Relaxed structures: TaSi2

The amount of Au in TaSi2 was varied, by putting it in place of one Ta atom in cells of 54, 27 and 18 atoms. In each cell the atoms and the lattice relaxed.

TaSi2 (P6422), relaxed in r2SCAN+SOC (our DFT code):
{"group": "P6_422", "cell": {"a": 4.778, "c": 6.554}, "sites": [["Si", "6i", 0.1584, 0.3168, 0], ["Ta", "3c", 0, 0.5, "1/3"]]}

Au substituting for Ta in TaSi2 (P6422), 5.56% Au, relaxed in r2SCAN (our DFT code):
{"group": "C222", "cell": {"a": 8.29, "b": 14.292, "c": 13.183}, "sites": [["Au", "2b", 0, 0.5, 0], ["Si", "4e", 0.1489, 0, 0], ["Si", "4f", 0.158, 0, 0.5], ["Si", "8l", 0.0787, 0.4144, 0.8277], ["Si", "8l", 0.0798, 0.2535, 0.1679], ["Si", "8l", 0.0801, 0.08, 0.8328], ["Si", "8l", 0.0805, 0.2542, 0.6657], ["Si", "8l", 0.0807, 0.0788, 0.3338], ["Si", "8l", 0.0808, 0.4126, 0.3353], ["Si", "8l", 0.1584, 0.3332, 0.5], ["Si", "8l", 0.1669, 0.3285, 0.0028], ["Ta", "2c", 0, 0.5, 0.5], ["Ta", "4g", 0, 0.1683, 0], ["Ta", "4h", 0, 0.1665, 0.5], ["Ta", "4k", 0.25, 0.25, 0.3339], ["Ta", "4k", 0.25, 0.25, 0.8338], ["Ta", "8l", 0.2482, 0.4172, 0.1674], ["Ta", "8l", 0.2486, 0.0841, 0.6652]]}

Au substituting for Ta in TaSi2 (P6422), 5.56% Au, relaxed in PBEsol (our DFT code):
{"group": "C222", "cell": {"a": 8.258, "b": 14.24, "c": 13.178}, "sites": [["Au", "2a", 0, 0, 0], ["Si", "4e", 0.1503, 0.5, 0], ["Si", "4f", 0.1589, 0.5, 0.5], ["Si", "8l", 0.0794, 0.0855, 0.1719], ["Si", "8l", 0.0803, 0.2469, 0.8322], ["Si", "8l", 0.0807, 0.4196, 0.1671], ["Si", "8l", 0.081, 0.2463, 0.3342], ["Si", "8l", 0.0811, 0.4207, 0.6663], ["Si", "8l", 0.0812, 0.087, 0.6648], ["Si", "8l", 0.1593, 0.1668, 0.5], ["Si", "8l", 0.1668, 0.1708, 0.9975], ["Ta", "2d", 0, 0, 0.5], ["Ta", "4g", 0, 0.3318, 0], ["Ta", "4h", 0, 0.3335, 0.5], ["Ta", "4k", 0.25, 0.25, 0.1659], ["Ta", "4k", 0.25, 0.25, 0.6661], ["Ta", "8l", 0.2483, 0.0829, 0.8326], ["Ta", "8l", 0.2486, 0.4159, 0.3347]]}

Au substituting for Ta in TaSi2 (P6422), 5.56% Au, relaxed in r2SCAN+SOC (our DFT code):
{"group": "C222", "cell": {"a": 8.285, "b": 14.284, "c": 13.183}, "sites": [["Au", "2b", 0, 0.5, 0], ["Si", "4e", 0.149, 0, 0], ["Si", "4f", 0.1581, 0, 0.5], ["Si", "8l", 0.0788, 0.4145, 0.8279], ["Si", "8l", 0.0798, 0.2535, 0.1678], ["Si", "8l", 0.0802, 0.0799, 0.8329], ["Si", "8l", 0.0805, 0.2542, 0.6658], ["Si", "8l", 0.0807, 0.0789, 0.3338], ["Si", "8l", 0.0808, 0.4126, 0.3353], ["Si", "8l", 0.1584, 0.3332, 0.4999], ["Si", "8l", 0.1667, 0.3286, 0.0028], ["Ta", "2c", 0, 0.5, 0.5], ["Ta", "4g", 0, 0.1682, 0], ["Ta", "4h", 0, 0.1665, 0.5], ["Ta", "4k", 0.25, 0.25, 0.3338], ["Ta", "4k", 0.25, 0.25, 0.8339], ["Ta", "8l", 0.2483, 0.4172, 0.1674], ["Ta", "8l", 0.2486, 0.0841, 0.6652]]}

Au substituting for Ta in TaSi2 (P6422), 5.56% Au, relaxed in HSE06 (our DFT code):
{"group": "C222", "cell": {"a": 8.294, "b": 14.294, "c": 13.156}, "sites": [["Au", "2b", 0, 0.5, 0], ["Si", "4e", 0.1493, 0, 0], ["Si", "4f", 0.1583, 0, 0.5], ["Si", "8l", 0.079, 0.4147, 0.8278], ["Si", "8l", 0.0798, 0.2533, 0.168], ["Si", "8l", 0.0798, 0.08, 0.8328], ["Si", "8l", 0.0806, 0.2541, 0.6657], ["Si", "8l", 0.0807, 0.4127, 0.3353], ["Si", "8l", 0.0808, 0.0787, 0.3339], ["Si", "8l", 0.1585, 0.3334, 0.4999], ["Si", "8l", 0.1669, 0.3287, 0.0027], ["Ta", "2c", 0, 0.5, 0.5], ["Ta", "4g", 0, 0.1684, 0], ["Ta", "4h", 0, 0.1665, 0.5], ["Ta", "4k", 0.25, 0.25, 0.3339], ["Ta", "4k", 0.25, 0.25, 0.8338], ["Ta", "8l", 0.2478, 0.4173, 0.1675], ["Ta", "8l", 0.2483, 0.0843, 0.6652]]}

Au substituting for Ta in TaSi2 (P6422), 11.1% Au, relaxed in r2SCAN (our DFT code):
27
Lattice="-2.3734 4.1442 -6.645 4.7403 0 -6.6427 -2.3734 -4.1442 -6.645" pbc="T T T"
Si 1.146 -0.662 -15.591
Si -1.132 0.682 -15.509
Ta 1.212 2.032 -15.489
Si -0.068 -1.376 -13.25
Ta -2.353 0.009 -13.3
Si -0.059 1.381 -13.325
Ta 1.183 -2.055 -11.075
Si -1.141 -0.677 -11.091
Si -3.611 0.687 -11.103
Ta -1.18 2.091 -11.111
Si 1.23 3.466 -11.079
Si 1.147 0.664 -11.007
Ta -1.19 -2.055 -8.858
Si -1.153 0.664 -8.926
Si -1.237 3.466 -8.854
Si 1.135 -0.677 -8.841
Si 3.604 0.687 -8.829
Ta 1.174 2.091 -8.821
Si 0.062 -1.376 -6.682
Si -2.373 -2.911 -6.645
Au -2.373 -0.048 -6.645
Ta 2.347 0.009 -6.632
Si 0.053 1.381 -6.608
Si -2.373 2.91 -6.645
Si 1.125 0.682 -4.423
Ta -1.219 2.032 -4.444
Si -1.152 -0.662 -4.342

Au substituting for Ta in TaSi2 (P6422), 11.1% Au, relaxed in PBEsol (our DFT code):
27
Lattice="-2.3664 4.129 -6.6383 4.7236 0 -6.635 -2.3664 -4.129 -6.6383" pbc="T T T"
Si 1.143 -0.664 -15.569
Si -1.135 0.682 -15.494
Ta 1.205 2.026 -15.473
Ta -2.348 0.009 -13.288
Si -0.053 1.375 -13.307
Si -0.061 -1.37 -13.241
Ta 1.178 -2.048 -11.063
Si -1.146 -0.677 -11.079
Si -3.596 0.685 -11.091
Ta -1.178 2.083 -11.101
Si 1.22 3.45 -11.066
Si 1.142 0.666 -10.999
Si -1.152 0.666 -8.913
Ta -1.187 -2.048 -8.849
Si 1.136 -0.677 -8.832
Si 3.586 0.685 -8.821
Ta 1.169 2.083 -8.811
Si -1.229 3.45 -8.846
Si 0.052 -1.37 -6.67
Si -2.366 -2.891 -6.638
Au -2.366 -0.042 -6.638
Ta 2.339 0.009 -6.624
Si 0.044 1.375 -6.605
Si -2.366 2.887 -6.638
Si 1.126 0.682 -4.418
Ta -1.214 2.026 -4.439
Si -1.152 -0.664 -4.343

Au substituting for Ta in TaSi2 (P6422), 11.1% Au, relaxed in r2SCAN+SOC (our DFT code):
27
Lattice="-2.3717 4.1427 -6.6425 4.7377 0 -6.6405 -2.3717 -4.1427 -6.6425" pbc="T T T"
Si 1.147 -0.662 -15.583
Si -1.13 0.681 -15.504
Ta 1.211 2.034 -15.484
Ta -2.352 0.008 -13.295
Si -0.057 1.378 -13.32
Si -0.066 -1.374 -13.246
Ta 1.184 -2.056 -11.07
Si -1.139 -0.675 -11.087
Si -3.608 0.687 -11.099
Ta -1.179 2.09 -11.108
Si 1.231 3.464 -11.075
Si 1.148 0.665 -11.005
Ta -1.189 -2.056 -8.856
Si -1.154 0.665 -8.92
Si -1.237 3.464 -8.851
Si 1.133 -0.675 -8.838
Si 3.603 0.687 -8.827
Ta 1.173 2.09 -8.818
Si 0.06 -1.374 -6.68
Si -2.372 -2.91 -6.643
Au -2.372 -0.052 -6.643
Ta 2.346 0.008 -6.63
Si 0.051 1.378 -6.606
Si -2.372 2.908 -6.643
Si 1.124 0.681 -4.422
Ta -1.217 2.034 -4.441
Si -1.153 -0.662 -4.343

Au substituting for Ta in TaSi2 (P6422), 11.1% Au, relaxed in HSE06 (our DFT code):
27
Lattice="-2.3735 4.1449 -6.6335 4.7396 0 -6.6308 -2.3735 -4.1449 -6.6335" pbc="T T T"
Si 1.144 -0.666 -15.564
Si -1.135 0.685 -15.484
Ta 1.215 2.025 -15.462
Ta -2.351 0.007 -13.277
Si -0.057 1.38 -13.301
Si -0.065 -1.376 -13.229
Ta 1.184 -2.051 -11.061
Si -1.143 -0.68 -11.071
Si -3.609 0.686 -11.085
Ta -1.178 2.093 -11.093
Si 1.228 3.467 -11.06
Si 1.146 0.664 -10.986
Si -1.153 0.664 -8.911
Ta -1.191 -2.051 -8.837
Si 1.136 -0.68 -8.827
Si 3.602 0.686 -8.813
Ta 1.171 2.093 -8.805
Si -1.235 3.467 -8.838
Si 0.058 -1.376 -6.669
Si -2.373 -2.908 -6.633
Au -2.373 -0.034 -6.633
Ta 2.343 0.007 -6.621
Si 0.05 1.38 -6.596
Si -2.373 2.906 -6.633
Si 1.127 0.685 -4.414
Ta -1.223 2.025 -4.436
Si -1.152 -0.666 -4.334

Au substituting for Ta in TaSi2 (P6422), 16.7% Au, relaxed in r2SCAN (our DFT code):
18
Lattice="4.7464 -0.0041 -0.1807 -2.3766 4.1273 -0.0183 -0.5102 -0.3512 13.4808" pbc="T T T"
Si 2.805 3.049 -0.178
Si 0.656 1.593 0.297
Ta 3.036 1.71 2.107
Si 0.646 3.149 2.217
Si 0.685 0.266 2.365
Si 3.159 0.401 4.428
Ta 0.737 1.782 4.485
Si -1.692 3.15 4.531
Si 1.994 2.608 6.591
Si -0.361 1.068 6.722
Ta -0.374 3.901 6.669
Si 0.946 3.27 8.82
Si 0.852 0.52 8.896
Ta -1.476 1.902 8.916
Si 3.467 0.555 10.898
Ta 0.973 1.945 11.106
Si -1.492 3.323 11.069
Au 2.352 -0.048 12.962

Au substituting for Ta in TaSi2 (P6422), 16.7% Au, relaxed in PBEsol (our DFT code):
18
Lattice="4.7266 -0.0003 -0.1725 -2.3636 4.1154 -0.0222 -0.4865 -0.3511 13.4414" pbc="T T T"
Si 2.791 3.035 -0.165
Si 0.583 1.589 0.258
Ta 3.053 1.707 2.105
Si 0.673 3.141 2.187
Si 0.709 0.272 2.349
Si 3.159 0.401 4.411
Ta 0.754 1.781 4.466
Si -1.658 3.143 4.508
Si 2.004 2.595 6.575
Si -0.344 1.075 6.699
Ta -0.354 3.893 6.65
Si 0.951 3.261 8.806
Si 0.866 0.522 8.877
Ta -1.456 1.895 8.894
Si 3.455 0.565 10.893
Si -1.466 3.314 11.044
Ta 0.982 1.94 11.088
Au 2.352 -0.056 12.959

Au substituting for Ta in TaSi2 (P6422), 16.7% Au, relaxed in AM05 (Quantum ESPRESSO):
18
Lattice="4.7154 0.0004 -0.1723 -2.3574 4.1097 -0.0228 -0.485 -0.3525 13.4381" pbc="T T T"
Si 2.787 3.037 -0.16
Si 0.567 1.591 0.247
Ta 3.049 1.703 2.102
Si 0.676 3.134 2.183
Si 0.708 0.269 2.344
Si 3.151 0.397 4.406
Ta 0.754 1.777 4.462
Si -1.652 3.138 4.504
Si 2.001 2.589 6.573
Ta -0.351 3.886 6.648
Si -0.343 1.074 6.697
Si 0.951 3.256 8.806
Si 0.865 0.52 8.877
Ta -1.451 1.891 8.893
Si 3.443 0.566 10.896
Si -1.457 3.31 11.042
Ta 0.982 1.937 11.089
Au 2.342 -0.061 12.964

Au substituting for Ta in TaSi2 (P6422), 16.7% Au, relaxed in r2SCAN+SOC (our DFT code):
18
Lattice="4.7434 -0.0042 -0.1828 -2.3751 4.1252 -0.0179 -0.5159 -0.3533 13.477" pbc="T T T"
Si 2.806 3.05 -0.178
Si 0.657 1.592 0.293
Ta 3.03 1.707 2.104
Si 0.64 3.145 2.214
Si 0.68 0.265 2.362
Si 3.152 0.397 4.423
Ta 0.732 1.78 4.482
Si -1.694 3.148 4.529
Si 1.99 2.604 6.588
Si -0.364 1.066 6.721
Ta -0.377 3.898 6.667
Si 0.943 3.268 8.82
Si 0.85 0.518 8.894
Ta -1.477 1.899 8.916
Si 3.466 0.556 10.899
Ta 0.972 1.944 11.102
Si -1.493 3.321 11.067
Au 2.339 -0.05 12.951

Au substituting for Ta in TaSi2 (P6422), 16.7% Au, relaxed in HSE06 (our DFT code):
18
Lattice="4.7496 -0.0028 -0.1657 -2.3773 4.1321 -0.0227 -0.4702 -0.343 13.4245" pbc="T T T"
Si 2.761 3.034 -0.166
Si 0.574 1.579 0.274
Ta 3.095 1.723 2.108
Si 0.693 3.158 2.186
Si 0.738 0.28 2.357
Si 3.197 0.41 4.418
Ta 0.774 1.797 4.469
Si -1.658 3.161 4.509
Si 2.026 2.619 6.571
Ta -0.345 3.914 6.645
Si -0.332 1.076 6.694
Si 0.969 3.28 8.792
Si 0.874 0.528 8.866
Ta -1.454 1.911 8.883
Si 3.481 0.561 10.87
Si -1.476 3.327 11.038
Ta 0.984 1.947 11.076
Au 2.376 -0.038 12.928
